Relaxed structures: LiNbNCl

Hydrostatic pressure was applied to LiNbNCl. The atoms and the lattice relaxed at each pressure.

LiNbNCl (P-6m2), at 3 GPa, relaxed in PBEsol (VASP):
{"group": "P-6m2", "cell": {"a": 3.012, "c": 12.772}, "sites": [["Cl", "2h", "1/3", "2/3", 0.3539], ["Li", "2i", "2/3", "1/3", 0.1948], ["N", "2g", 0, 0, 0.0997], ["Nb", "1e", "2/3", "1/3", 0], ["Nb", "1f", "2/3", "1/3", 0.5]]}

LiNbNCl (P-6m2), at 6 GPa, relaxed in PBEsol (VASP):
{"group": "P-6m2", "cell": {"a": 2.994, "c": 12.516}, "sites": [["Cl", "2h", "1/3", "2/3", 0.351], ["Li", "2i", "2/3", "1/3", 0.1977], ["N", "2g", 0, 0, 0.1017], ["Nb", "1e", "2/3", "1/3", 0], ["Nb", "1f", "2/3", "1/3", 0.5]]}

LiNbNCl (P-6m2), at 9 GPa, relaxed in PBEsol (VASP):
{"group": "P-6m2", "cell": {"a": 2.978, "c": 12.321}, "sites": [["Cl", "2h", "1/3", "2/3", 0.349], ["Li", "2i", "2/3", "1/3", 0.1996], ["N", "2g", 0, 0, 0.1033], ["Nb", "1e", "2/3", "1/3", 0], ["Nb", "1f", "2/3", "1/3", 0.5]]}

LiNbNCl (P-6m2), at 12 GPa, relaxed in PBEsol (VASP):
{"group": "P-6m2", "cell": {"a": 2.964, "c": 12.157}, "sites": [["Cl", "2h", "1/3", "2/3", 0.3473], ["Li", "2i", "2/3", "1/3", 0.2011], ["N", "2g", 0, 0, 0.1047], ["Nb", "1e", "2/3", "1/3", 0], ["Nb", "1f", "2/3", "1/3", 0.5]]}
